Relaxed structures: Sr2ZnIn2

In Sr2ZnIn2, one Zn atom in 6 was replaced by Li, Mg or Ga. All runs used one cell of 30 atoms, in which the atoms and the lattice relaxed.

Sr2ZnIn2 (C2/m), relaxed in r2SCAN+D3(BJ):
{"group": "C2/m", "cell": {"a": 11.795, "b": 4.78, "c": 11.926, "beta": 117.88}, "sites": [["In", "4i", 0.012, 0.5, 0.8792], ["In", "4i", 0.1506, 0.5, 0.5627], ["Sr", "4i", 0.0157, 0, 0.3384], ["Sr", "4i", 0.1922, 0, 0.1092], ["Zn", "4i", 0.2231, 0.5, 0.3463]]}

Li substituting for Zn in Sr2ZnIn2 (C2/m), 1 in 6, relaxed in r2SCAN:
30
Lattice="-5.9185 -7.295 0.01 -5.9185 7.295 0.01 5.6221 0 -10.6518" pbc="T T T"
Sr 1.352 -2.495 -9.452
Sr -4.53 0 -9.522
Sr 1.352 2.495 -9.452
In -1.048 0 -9.364
In -1.116 -4.894 -9.348
In -1.116 4.894 -9.348
Sr -1.976 -2.422 -7.048
Sr -7.929 0 -7.039
Sr -1.976 2.422 -7.048
Zn -5.528 -2.4 -6.91
Zn 0.4 0 -6.914
Zn -5.528 2.4 -6.91
In -4.411 0 -6.087
In -4.534 -4.851 -5.976
In -4.534 4.851 -5.976
In -1.715 -4.817 -4.647
In -1.713 0 -4.625
In -1.715 4.817 -4.647
Li -6.526 0 -3.813
Zn -0.721 -2.417 -3.681
Zn -0.721 2.417 -3.681
Sr -4.222 -2.458 -3.602
Sr 1.67 0 -3.596
Sr -4.222 2.458 -3.602
In -5.106 -4.897 -1.276
In -5.106 4.897 -1.276
In -5.159 0 -1.213
Sr -7.573 -2.505 -1.142
Sr -1.699 0 -1.141
Sr -7.573 2.505 -1.142

Li substituting for Zn in Sr2ZnIn2 (C2/m), 1 in 6, relaxed in PBEsol:
30
Lattice="-5.831 -7.2242 0.0041 -5.831 7.2242 0.0041 5.5286 0 -10.5057" pbc="T T T"
Sr -4.468 0 -9.4
Sr 1.329 -2.461 -9.321
Sr 1.329 2.461 -9.321
In -1.1 -4.845 -9.219
In -1.052 0 -9.232
In -1.1 4.845 -9.219
Sr -1.974 -2.402 -6.965
Sr -7.838 0 -6.962
Sr -1.974 2.402 -6.965
Zn -5.47 -2.379 -6.807
Zn 0.369 0 -6.815
Zn -5.47 2.379 -6.807
In -4.362 0 -5.998
In -4.484 -4.806 -5.886
In -4.484 4.806 -5.886
In -1.686 -4.779 -4.6
In -1.676 0 -4.585
In -1.686 4.779 -4.6
Li -6.429 0 -3.769
Sr -4.14 -2.431 -3.551
Zn -0.695 -2.396 -3.649
Sr -4.14 2.431 -3.551
Zn -0.695 2.396 -3.649
Sr 1.66 0 -3.539
In -5.037 -4.84 -1.269
In -5.037 4.84 -1.269
In -5.078 0 -1.219
Sr -7.469 -2.473 -1.136
Sr -1.676 0 -1.136
Sr -7.469 2.473 -1.136

Li substituting for Zn in Sr2ZnIn2 (C2/m), 1 in 6, relaxed in r2SCAN+D3(BJ):
30
Lattice="-5.8699 -7.2509 0.0092 -5.8699 7.2509 0.0092 5.5747 0 -10.5762" pbc="T T T"
Sr -4.491 0 -9.455
Sr 1.341 -2.478 -9.385
Sr 1.341 2.478 -9.385
In -1.109 -4.865 -9.282
In -1.046 0 -9.298
In -1.109 4.865 -9.282
Sr -1.972 -2.411 -7.005
Sr -7.876 0 -6.995
Sr -1.972 2.411 -7.005
Zn -5.489 -2.386 -6.857
Zn 0.39 0 -6.863
Zn -5.489 2.386 -6.857
In -4.378 0 -6.04
In -4.5 -4.822 -5.928
In -4.5 4.822 -5.928
In -1.697 -4.793 -4.618
In -1.695 0 -4.6
In -1.697 4.793 -4.618
Li -6.465 0 -3.793
Zn -0.71 -2.403 -3.658
Zn -0.71 2.403 -3.658
Sr -4.178 -2.44 -3.57
Sr 1.672 0 -3.564
Sr -4.178 2.44 -3.57
In -5.064 -4.866 -1.267
In -5.064 4.866 -1.267
In -5.115 0 -1.211
Sr -7.514 -2.487 -1.135
Sr -1.69 0 -1.137
Sr -7.514 2.487 -1.135

Mg substituting for Zn in Sr2ZnIn2 (C2/m), 1 in 6, relaxed in r2SCAN:
30
Lattice="-5.9719 -7.2764 -0.0035 -5.9719 7.2764 -0.0035 5.6479 0 -10.6321" pbc="T T T"
Sr 1.352 -2.453 -9.463
Sr -4.61 0 -9.493
Sr 1.352 2.453 -9.463
In -1.125 0 -9.358
In -1.143 -4.867 -9.339
In -1.143 4.867 -9.339
Sr -2.025 -2.407 -7.057
Sr -8.026 0 -7.055
Sr -2.025 2.407 -7.057
Zn 0.392 0 -6.952
Zn -5.593 -2.402 -6.93
Zn -5.593 2.402 -6.93
In -4.609 -4.842 -5.997
In -4.494 0 -6.039
In -4.609 4.842 -5.997
In -1.778 -4.77 -4.66
In -1.778 4.77 -4.66
In -1.719 0 -4.646
Mg -6.636 0 -3.758
Zn -0.723 -2.413 -3.686
Zn -0.723 2.413 -3.686
Sr -4.231 -2.464 -3.6
Sr 1.642 0 -3.613
Sr -4.231 2.464 -3.6
In -5.144 -4.873 -1.285
In -5.144 4.873 -1.285
In -5.124 0 -1.215
Sr -7.636 -2.472 -1.14
Sr -1.679 0 -1.144
Sr -7.636 2.472 -1.14

Mg substituting for Zn in Sr2ZnIn2 (C2/m), 1 in 6, relaxed in PBEsol:
30
Lattice="-5.8806 -7.2117 -0.008 -5.8806 7.2117 -0.008 5.5534 0 -10.4887" pbc="T T T"
Sr -4.54 0 -9.381
Sr 1.328 -2.434 -9.332
Sr 1.328 2.434 -9.332
In -1.128 -4.828 -9.213
In -1.114 0 -9.227
In -1.128 4.828 -9.213
Sr -2.017 -2.389 -6.979
Sr -7.926 0 -6.975
Sr -2.017 2.389 -6.979
Zn -5.532 -2.378 -6.825
Zn 0.364 0 -6.846
Zn -5.532 2.378 -6.825
In -4.422 0 -5.969
In -4.553 -4.798 -5.907
In -4.553 4.798 -5.907
In -1.75 -4.723 -4.619
In -1.685 0 -4.602
In -1.75 4.723 -4.619
Mg -6.538 0 -3.714
Zn -0.699 -2.392 -3.645
Sr 1.627 0 -3.556
Zn -0.699 2.392 -3.645
Sr -4.152 -2.435 -3.55
Sr -4.152 2.435 -3.55
In -5.067 -4.825 -1.279
In -5.067 4.825 -1.279
In -5.042 0 -1.2
Sr -7.524 -2.451 -1.134
Sr -1.656 0 -1.135
Sr -7.524 2.451 -1.134

Mg substituting for Zn in Sr2ZnIn2 (C2/m), 1 in 6, relaxed in r2SCAN+D3(BJ):
30
Lattice="-5.9227 -7.2317 -0.0042 -5.9227 7.2317 -0.0042 5.6 0 -10.5572" pbc="T T T"
Sr 1.341 -2.439 -9.395
Sr -4.57 0 -9.429
Sr 1.341 2.439 -9.395
In -1.136 -4.839 -9.275
In -1.119 0 -9.291
In -1.136 4.839 -9.275
Sr -2.019 -2.395 -7.015
Sr -7.971 0 -7.012
Sr -2.019 2.395 -7.015
Zn -5.553 -2.386 -6.878
Zn 0.384 0 -6.9
Zn -5.553 2.386 -6.878
In -4.573 -4.811 -5.951
In -4.455 0 -5.998
In -4.573 4.811 -5.951
In -1.763 -4.742 -4.632
In -1.704 0 -4.618
In -1.763 4.742 -4.632
Zn -0.713 -2.398 -3.661
Mg -6.577 0 -3.736
Zn -0.713 2.398 -3.661
Sr -4.188 -2.446 -3.569
Sr 1.639 0 -3.582
Sr -4.188 2.446 -3.569
In -5.099 -4.843 -1.277
In -5.099 4.843 -1.277
In -5.08 0 -1.208
Sr -7.576 -2.457 -1.133
Sr -1.668 0 -1.138
Sr -7.576 2.457 -1.133

Ga substituting for Zn in Sr2ZnIn2 (C2/m), 1 in 6, relaxed in r2SCAN:
30
Lattice="-5.9626 -7.1936 -0.0048 -5.9626 7.1936 -0.0048 5.6367 0 -10.6068" pbc="T T T"
Sr 1.346 -2.394 -9.457
Sr 1.346 2.394 -9.457
Sr -4.629 0 -9.427
In -1.159 -4.783 -9.338
In -1.168 0 -9.322
In -1.159 4.783 -9.338
Zn -5.589 -2.412 -6.961
Sr -2.063 -2.389 -7.022
Sr -8.018 0 -7.043
Zn 0.383 0 -6.951
Zn -5.589 2.412 -6.961
Sr -2.063 2.389 -7.022
In -4.601 -4.794 -5.979
In -4.601 4.794 -5.979
In -4.641 0 -5.939
In -1.698 -4.77 -4.661
In -1.698 4.77 -4.661
In -1.687 0 -4.637
Zn -0.696 -2.398 -3.661
Ga -6.644 0 -3.681
Zn -0.696 2.398 -3.661
Sr -4.233 -2.392 -3.586
Sr 1.727 0 -3.601
Sr -4.233 2.392 -3.586
In -5.125 -4.79 -1.285
In -5.099 0 -1.258
In -5.125 4.79 -1.285
Sr -7.631 -2.381 -1.164
Sr -1.653 0 -1.158
Sr -7.631 2.381 -1.164

Ga substituting for Zn in Sr2ZnIn2 (C2/m), 1 in 6, relaxed in PBEsol:
30
Lattice="-5.8695 -7.1348 -0.0064 -5.8695 7.1348 -0.0064 5.5457 0 -10.4684" pbc="T T T"
Sr 1.329 -2.371 -9.334
Sr -4.553 0 -9.307
Sr 1.329 2.371 -9.334
In -1.138 -4.744 -9.211
In -1.148 0 -9.197
In -1.138 4.744 -9.211
Sr -7.906 0 -6.958
Zn -5.512 -2.389 -6.862
Sr -2.044 -2.37 -6.94
Zn 0.367 0 -6.853
Zn -5.512 2.389 -6.862
Sr -2.044 2.37 -6.94
In -4.533 -4.755 -5.892
In -4.56 0 -5.859
In -4.533 4.755 -5.892
In -1.676 -4.73 -4.613
In -1.661 0 -4.591
In -1.676 4.73 -4.613
Zn -0.678 -2.379 -3.623
Ga -6.542 0 -3.635
Zn -0.678 2.379 -3.623
Sr -4.156 -2.37 -3.537
Sr 1.708 0 -3.549
Sr -4.156 2.37 -3.537
In -5.05 -4.748 -1.276
In -5.05 4.748 -1.276
Sr -7.519 -2.36 -1.152
In -5.02 0 -1.247
Sr -7.519 2.36 -1.152
Sr -1.63 0 -1.145

Ga substituting for Zn in Sr2ZnIn2 (C2/m), 1 in 6, relaxed in r2SCAN+D3(BJ):
30
Lattice="-5.913 -7.1522 -0.0058 -5.913 7.1522 -0.0058 5.5879 0 -10.5347" pbc="T T T"
Sr 1.336 -2.379 -9.393
Sr -4.589 0 -9.365
Sr 1.336 2.379 -9.393
In -1.151 -4.754 -9.276
In -1.161 0 -9.26
In -1.151 4.754 -9.276
Sr -2.055 -2.375 -6.981
Sr -7.961 0 -7.004
Sr -2.055 2.375 -6.981
Zn -5.546 -2.398 -6.914
Zn 0.376 0 -6.902
Zn -5.546 2.398 -6.914
In -4.563 -4.767 -5.935
In -4.602 0 -5.895
In -4.563 4.767 -5.935
In -1.685 -4.743 -4.636
In -1.674 0 -4.612
In -1.685 4.743 -4.636
Ga -6.591 0 -3.654
Sr -4.19 -2.378 -3.558
Zn -0.689 -2.384 -3.639
Sr 1.72 0 -3.571
Sr -4.19 2.378 -3.558
Zn -0.689 2.384 -3.639
In -5.082 -4.762 -1.277
In -5.082 4.762 -1.277
Sr -7.571 -2.367 -1.158
In -5.057 0 -1.249
Sr -1.642 0 -1.151
Sr -7.571 2.367 -1.158
